Relaxed structures: Zr2S3Se

One point defect at a time was put into Zr2S3Se: S vacancy (site 2 of 3); Se vacancy; Zr vacancy (site 2 of 3). The perfect cell has 36 atoms. Its lattice was held, and the atoms relaxed.

A neutral S vacancy (site 2 of 3) in Zr2S3Se (P-3m1), 36-atom cell, spin-polarized, relaxed in PBE+D3(BJ) (VASP):
{"group": "P31m", "cell": {"a": 6.341, "c": 23.202}, "sites": [["S", "1a", 0, 0, 0.6828], ["S", "1a", 0, 0, 0.9372], ["S", "2b", "1/3", "2/3", 0.4358], ["S", "2b", "1/3", "2/3", 0.6822], ["S", "2b", "1/3", "2/3", 0.9372], ["S", "3c", 0, 0.297, 0.561], ["S", "3c", 0, 0.3327, 0.3174], ["S", "3c", 0, "1/3", 0.0624], ["Se", "1a", 0, 0, 0.1844], ["Se", "2b", "1/3", "2/3", 0.1843], ["Se", "3c", 0, 0.3332, 0.8153], ["Zr", "3c", 0, 0.6131, 0.5042], ["Zr", "3c", 0, 0.6663, 0.7441], ["Zr", "3c", 0, 0.6665, 0.2556], ["Zr", "3c", 0, 0.6667, 0.9998]]}

A neutral Se vacancy in Zr2S3Se (P-3m1), 36-atom cell, spin-polarized, relaxed in PBE+D3(BJ) (VASP):
{"group": "P31m", "cell": {"a": 6.341, "c": 23.202}, "sites": [["S", "1a", 0, 0, 0.063], ["S", "1a", 0, 0, 0.3173], ["S", "1a", 0, 0, 0.5623], ["S", "2b", "1/3", "2/3", 0.063], ["S", "2b", "1/3", "2/3", 0.3173], ["S", "2b", "1/3", "2/3", 0.5629], ["S", "3c", 0, 0.6667, 0.4376], ["S", "3c", 0, 0.6671, 0.9377], ["S", "3c", 0, 0.7021, 0.6837], ["Se", "2b", "1/3", "2/3", 0.8174], ["Se", "3c", 0, 0.6667, 0.1846], ["Zr", "3c", 0, 0.3333, 0.2561], ["Zr", "3c", 0, 0.3334, 0.0007], ["Zr", "3c", 0, 0.3337, 0.4998], ["Zr", "3c", 0, 0.3851, 0.74]]}

A neutral Zr vacancy (site 2 of 3) in Zr2S3Se (P-3m1), 36-atom cell, relaxed in PBE+D3(BJ) (VASP):
{"group": "P-1", "cell": {"a": 6.341, "b": 6.341, "c": 23.202, "alpha": 90.0, "beta": 90.0, "gamma": 120.0}, "sites": [["S", "2i", 0.0001, 0.8328, 0.5624], ["S", "2i", 0.0179, 0.1311, 0.6845], ["S", "2i", 0.0505, 0.0975, 0.9267], ["S", "2i", 0.2599, 0.7073, 0.971], ["S", "2i", 0.316, 0.5371, 0.3155], ["S", "2i", 0.3233, 0.5613, 0.0466], ["S", "2i", 0.3332, 0.8339, 0.4376], ["S", "2i", 0.3335, 0.4995, 0.5624], ["S", "2i", 0.3505, 0.7965, 0.6845], ["Se", "2i", 0.0173, 0.7944, 0.8166], ["Se", "2i", 0.3174, 0.8712, 0.1825], ["Se", "2i", 0.3529, 0.4645, 0.8176], ["Zr", "1g", 0, 0.5, 0.5], ["Zr", "2i", 0.0174, 0.4624, 0.7459], ["Zr", "2i", 0.2936, 0.1227, 0.0082], ["Zr", "2i", 0.3154, 0.2032, 0.2547], ["Zr", "2i", 0.3333, 0.1667, 0.5], ["Zr", "2i", 0.3507, 0.1297, 0.7456]]}
